Magnetic moments of Ag2MnSnO4 (Pc)

The starting structure is that of Na2MgGeO4 (Pc), with Mg replaced by Mn, Na replaced by Ag, and Ge replaced by Sn.

Method
VASP relaxed the atoms and the lattice in PBE+U, with PBE PAW potentials (O, Mn_pv, Ag, Sn_d), a 520 eV cutoff, Gaussian smearing of 0.05 eV, U = 3.9 eV on Mn d and 5×4×3 k-points along the computed cell's own vectors. r2SCAN was run once at that geometry, with no U, from the same starting spins. The spins are collinear and spin–orbit coupling is left out, so no moment has an orbital part. An atom's moment is the part within a sphere round it, so the atoms' moments needn't add up to the cell's. In a test, such moments on V to Ni lay typically 0.2 to 0.4 μB from measured ordered moments. In a test, a search of spin orders like the one below ended with antiparallel spins for three in four known antiferromagnets, and with parallel ones for seven in eight ferromagnets.

Computing times, on virtual CPUs of a shared server
Method | k-points | Work | Runs | Total CPU time
PBE+U (VASP) | 5×4×3 | 1 cell of 16 atoms, relaxed | 10 | 2.6 h
r2SCAN (VASP) | 5×4×3 | 1 cell of 16 atoms, fixed geometry | 1 | 60 min
A total includes any relaxation, mostly from another method's geometry, and further runs for band edges, spin states, other properties or references, whose cells and meshes can differ.

In a metal, r2SCAN tends to overstate moments. The PBE+U formation energy is against the pure elements, each relaxed by the same method but with no U on Mn. It includes the fitted corrections of Wang et al. (2021) that the Materials Project uses: −0.687 eV for each O and −1.668 eV for each Mn. In a test on known compounds, such values lay typically 0.05 eV per atom from measured enthalpies, and over 0.18 in one case of ten. It doesn't show whether the crystal is stable against other compounds.

Results
Property | Method and value
Net spin moment of the 16-atom cell | PBE+U gives 0.00 μB, r2SCAN gives 0.00 μB
Formation energy | PBE+U gives −1.281 eV/atom
Volume | PBE+U gives 16.23 Å³ per atom

In PBE+U the state given has antiparallel spins that cancel, and no gap or one of under 0.1 eV. Its spins started with sizes of 5 μB on Mn. The crystal was first relaxed from a start with parallel spins, and one other pattern of signs was then tried at that geometry. That lay 2 meV per atom of Mn below the first state, so it was relaxed in its turn and is the one given. The first had parallel spins, with a net moment of 9.97 μB for this cell. So small a difference leaves the true order open. The relaxation kept the symmetry of the atoms and their starting spins. Any distortions of under 0.02 Å were then averaged out.

Structure
The crystal is monoclinic (Pc). Its 16-atom cell in fractional coordinates:
a, b, c = 5.853, 6.012, 9.379 Å; α, β, γ = 90°, 128.12°, 90°
O 0.6759 0.7951 0.5954
O 0.6759 0.2049 0.0954
O 0.8441 0.343 0.8289
O 0.8441 0.657 0.3289
O 0.366 0.687 0.78
O 0.366 0.313 0.28
O 0.0412 0.8345 0.0279
O 0.0412 0.1655 0.5279
Mn 0.991 0.8334 0.5613
Mn 0.991 0.1666 0.0613
Ag 0.2438 0.2954 0.8182
Ag 0.2438 0.7046 0.3182
Ag 0.4655 0.1637 0.5442
Ag 0.4655 0.8363 0.0442
Sn 0.7316 0.6602 0.809
Sn 0.7316 0.3398 0.309

Spin moments in μB, in the same order of atoms:
PBE+U: 0.00 0.00 −0.01 0.01 0.01 −0.01 −0.01 0.01 4.55 −4.55 0.00 0.00 0.00 0.00 0.00 0.00
r2SCAN: 0.02 −0.02 −0.03 0.03 0.03 −0.03 −0.02 0.02 4.42 −4.42 0.00 0.00 0.00 0.00 0.00 0.00